Crystal record: Pb2ZnTcO6 (I4/m)

Pb2ZnTcO6 was modelled from Sr2ZnReO6 (I4/m) by replacing Sr by Pb, then replacing Re by Tc.

r2SCAN: meta-GGA DFT (VASP), gave the structure
PBEsol: plane-wave DFT (Quantum ESPRESSO), relaxed for itself
MACE-MPA-0: machine-learned potential, relaxed for itself

Computing times, on virtual CPUs of a shared Intel Xeon server
Method | k-points | One run
r2SCAN (VASP) | 8×8×8 | not given
PBEsol (Quantum ESPRESSO) | 8×8×8 | 2.2 min on 8 CPUs
OFR2 (VASP) | 8×8×8 | not given
MACE-MPA-0 | n/a | under 1 s on 1 CPU
One run is the wall time to compute the 10-atom cell from scratch, at fixed geometry with those k-points, plus any analysis of its bands, orbitals and charges, which differs between methods.

A machine-learned potential finds that this structure, once disturbed, distorts and gains at least 6 meV per atom. The density of states is a broadened average over interpolated bands, and can be 20% or more from the value at the Fermi level itself. A review of the runs doubts the band gap, density of states and formation energy, as a missing or small moment may come from starting with too little spin, or none.

Formation energy (eV/atom): r2SCAN gives −1.450, PBEsol gives −1.327
Volume per atom (Å³): r2SCAN gives 12.48, PBEsol gives 12.29, MACE-MPA-0 gives 13.03
Density of states at E_F (states/eV per atom): r2SCAN gives 0.45, PBEsol gives 0.45

It has no band gap in r2SCAN, and the states at the Fermi level are mainly Tc d and O p.

At 0 K, MACE-MPA-0 finds it unstable, with imaginary vibration at the zone centre (down to 81i cm⁻¹).

The crystal is tetragonal (I4/m). Its primitive cell in POSCAR format:
Pb2ZnTcO6
1.0
-2.7674 2.7674 4.0746
2.7674 -2.7674 4.0746
2.7674 2.7674 -4.0746
O Zn Pb Tc
6 1 2 1
Direct
0.2627 0.2627 0
0.7373 0.7373 0
0.31 0.2131 0.5231
0.69 0.7869 0.4769
0.2131 0.69 0.9032
0.7869 0.31 0.0968
0 0 0
0.75 0.25 0.5
0.25 0.75 0.5
0.5 0.5 0